Relaxed structures: Ru3Rh

Films of Ru3Rh with (010) faces were cut to different thicknesses. Each has the bulk's composition, and bare surfaces. Indices refer to the conventional cell of the ordered crystal (Pmmn). On the hexagonal axes of the simpler crystal in which Ru and Rh aren't told apart, (010) is of the type {0001}. The in-plane lattice was held at the bulk's, and all atoms relaxed.

The (010) surface of Ru3Rh (Pmmn), 4.3 Å film, relaxed in PBE (VASP):
8
Lattice="9.4345 0 0 0 2.7221 0 0 0 15.1517" pbc="T T F"
Rh 1.961 0 6.481
Ru 6.673 0 6.594
Ru 4.369 1.361 6.573
Ru 9.013 1.361 6.601
Ru 0.421 0 8.551
Ru 5.065 0 8.578
Ru 2.762 1.361 8.557
Rh 7.473 1.361 8.671

The (010) surface of Ru3Rh (Pmmn), 6.5 Å film, relaxed in PBE (VASP):
12
Lattice="9.4345 0 0 0 2.7221 0 0 0 17.3034" pbc="T T F"
Rh 1.96 0 6.528
Ru 6.664 0 6.55
Ru 4.349 1.361 6.59
Ru 9.032 1.361 6.589
Ru 0.417 0 8.652
Ru 5.113 0 8.652
Ru 2.751 1.361 8.652
Rh 7.456 1.361 8.652
Ru 4.349 1.361 10.713
Ru 9.032 1.361 10.715
Rh 1.96 0 10.776
Ru 6.664 0 10.753

The (010) surface of Ru3Rh (Pmmn), 8.6 Å film, relaxed in PBE (VASP):
16
Lattice="9.4345 0 0 0 2.7221 0 0 0 19.4551" pbc="T T F"
Rh 1.956 0 6.501
Ru 6.665 0 6.556
Ru 4.344 1.361 6.588
Ru 9.027 1.361 6.592
Ru 2.748 1.361 8.631
Ru 0.417 0 8.653
Ru 5.113 0 8.656
Rh 7.455 1.361 8.663
Rh 1.979 0 10.792
Ru 6.687 0 10.824
Ru 4.321 1.361 10.799
Ru 9.018 1.361 10.802
Ru 0.408 0 12.863
Ru 5.09 0 12.867
Ru 2.77 1.361 12.899
Rh 7.478 1.361 12.954
